Relaxed structures: Sn2PtS4Se2

Biaxial strain was applied to a sheet of Sn2PtS4Se2 in its plane. Positive strain is tensile. Only the atoms relaxed in the strained cells.

A sheet of Sn2PtS4Se2, relaxed in PBE:
9
Lattice="3.7273 0 0 -1.8637 9.6133 0 0 0 16.0324" pbc="T T F"
S 1.864 5.274 6.509
Se 0 8.705 6.565
S 0 2.007 6.699
Pt 0 0 8.016
Sn 1.864 3.221 8.048
Sn 0 6.392 7.985
S 1.864 7.607 9.333
Se 1.864 0.908 9.468
S 0 4.339 9.524

A sheet of Sn2PtS4Se2, -1.6% biaxial strain in its plane, relaxed in PBE:
9
Lattice="3.6677 0 0 -1.8338 9.4597 0 0 0 16.0324" pbc="T T F"
S 1.834 5.189 6.485
Se 0 8.56 6.538
S 0 1.984 6.678
Pt 0 0 8.016
Sn 0 6.288 7.98
Sn 1.834 3.172 8.053
S 1.834 7.476 9.355
Se 1.834 0.9 9.495
S 0 4.271 9.547

A sheet of Sn2PtS4Se2, -0.8% biaxial strain in its plane, relaxed in PBE:
9
Lattice="3.6975 0 0 -1.8487 9.5366 0 0 0 16.0324" pbc="T T F"
S 1.849 5.232 6.497
Se 0 8.632 6.552
S 0 1.995 6.688
Pt 0 0 8.016
Sn 1.849 3.197 8.05
Sn 0 6.34 7.982
S 1.849 7.541 9.344
Se 1.849 0.904 9.481
S 0 4.305 9.535

A sheet of Sn2PtS4Se2, +0.8% biaxial strain in its plane, relaxed in PBE:
9
Lattice="3.7571 0 0 -1.8786 9.6904 0 0 0 16.0324" pbc="T T F"
S 1.879 5.317 6.52
Se 0 8.779 6.577
S 0 2.018 6.71
Pt 0 0 8.016
Sn 1.879 3.246 8.046
Sn 0 6.445 7.987
S 1.879 7.672 9.322
Se 1.879 0.912 9.455
S 0 4.373 9.512

A sheet of Sn2PtS4Se2, +1.6% biaxial strain in its plane, relaxed in PBE:
9
Lattice="3.7869 0 0 -1.8935 9.7673 0 0 0 16.0324" pbc="T T F"
S 1.893 5.36 6.532
Se 0 8.852 6.589
S 0 2.03 6.721
Pt 0 0 8.016
Sn 1.893 3.27 8.044
Sn 0 6.497 7.988
S 1.893 7.737 9.311
Se 1.893 0.915 9.443
S 0 4.408 9.5
